Computed properties of LaNi2GeN (Cmcm)

The starting structure is a calculated one from the Alexandria database (agm005007552).

How was it computed?
Our DFT code relaxed the cell in r2SCAN, with our DFT code's soft PAW datasets, plane waves to 500 eV, Gaussian smearing of 0.1 eV. That geometry also served for the hybrid HSE06 (our DFT code). A copy was also relaxed with PBEsol (our DFT code) and the machine-learned potential PET-OMat-S.

Computing times, on virtual CPUs of a shared AMD EPYC server
Method | k-points | One run
r2SCAN (our DFT code) | 9×9×4 | 73 s on 1 CPU
r2SCAN (VASP) | 9×9×4 | not given
PBEsol (our DFT code) | 9×9×4 | 56 s on 1 CPU
r2SCAN (our DFT code, second run) | 9×9×4 | 58 s on 1 CPU
HSE06 (our DFT code) | 9×9×4 | 77 s on 8 CPUs
PET-OMat-S | n/a | under 1 s on 1 CPU
PBEsol+DMFT (w2dynamics) | 10×10×6 | not given
One run is the wall time to compute the 10-atom cell from scratch, at fixed geometry with those k-points, plus any analysis of its bands, orbitals and charges, which differs between methods. DMFT's k-points and times are for primitive cells, which can have fewer atoms, and one run covers its bands and all the iterations of its loop.

The properties listed below are for a state with no moment on Ni. HSE06 tends to make a metal's bands too wide and its moments too large, so a GGA is often nearer to measurement. The density of states is a broadened average over interpolated bands, and can be 20% or more from the value at the Fermi level itself.

What does the calculation predict?
Property | r2SCAN | HSE06 | PBEsol | PET-OMat-S
Formation energy (eV/atom) | −0.752 | n/a | −0.772 | −0.722
Volume per atom (Å³) | 14.60 | n/a | 14.25 | 14.77
Bulk modulus (GPa) | n/a | n/a | 154 | 140
Density of states at E_F (states/eV per atom) | 0.53 | 0.33 | 0.58 | n/a
Shear modulus (GPa) | n/a | n/a | 73 | 67
Debye temperature from elasticity (K) | n/a | n/a | 416 | 400
Highest phonon at Γ (cm⁻¹) | n/a | n/a | 573 | 545

It has no band gap in r2SCAN. It has none in HSE06 either. Dynamical mean-field theory (PBEsol+DMFT in w2dynamics; U = 8.9 eV and J = 0.93 eV on Ni d; a static U of 6 eV on N p; no 4f states) describes the paramagnet at 600 K. Such results depend on U and J, and some true Mott insulators stay metals. The paramagnet is a Fermi liquid. It has a mass enhancement of 1.3 and no large unscreened d moment.

What is known of its stability?
At 0 K, PBEsol finds no imaginary vibration at the zone centre.

Where are the atoms?
data_LaNi2GeN
_symmetry_space_group_name_H-M 'Cmcm'
_symmetry_Int_Tables_number 63
_cell_length_a 3.681
_cell_length_b 11.35
_cell_length_c 6.987
_cell_angle_alpha 90
_cell_angle_beta 90
_cell_angle_gamma 90
loop_
_atom_site_label
_atom_site_fract_x
_atom_site_fract_y
_atom_site_fract_z
N1 0 0 0
Ni1 0 0.1669 0.5533
Ge1 0 0.269 0.25
La1 0 0.5394 0.25